Relaxed structures: Ni2GeSi

Films of Ni2GeSi with (010) faces were cut to different thicknesses. Each has the bulk's composition, and bare surfaces. Indices refer to the conventional cell of the ordered crystal (P21/m). The in-plane lattice was held at the bulk's, and all atoms relaxed.

Ni2GeSi (P21/m), relaxed in PBEsol (VASP):
{"group": "P2_1/m", "cell": {"a": 5.232, "b": 3.365, "c": 5.671, "beta": 90.12}, "sites": [["Ge", "2e", 0.1865, 0.75, 0.5899], ["Ni", "2e", 0.0129, 0.75, 0.1787], ["Ni", "2e", 0.4977, 0.25, 0.6988], ["Si", "2e", 0.3173, 0.25, 0.0804]]}

The (010) surface of Ni2GeSi (P21/m), 5.0 Å film, relaxed in PBEsol (VASP):
12
Lattice="5.6714 0 0 -0.0106 5.2316 0 0 0 16.364" pbc="T T F"
Ge 2.403 4.279 6.482
Ni 4.632 5.142 6.626
Si 0.35 1.678 6.674
Ni 3.964 2.571 6.666
Ni 1.066 0.037 8.182
Ge 3.294 0.959 8.182
Ni 1.732 2.666 8.182
Si 5.228 3.609 8.182
Si 0.35 1.678 9.69
Ni 3.964 2.571 9.698
Ni 4.632 5.142 9.738
Ge 2.403 4.279 9.882
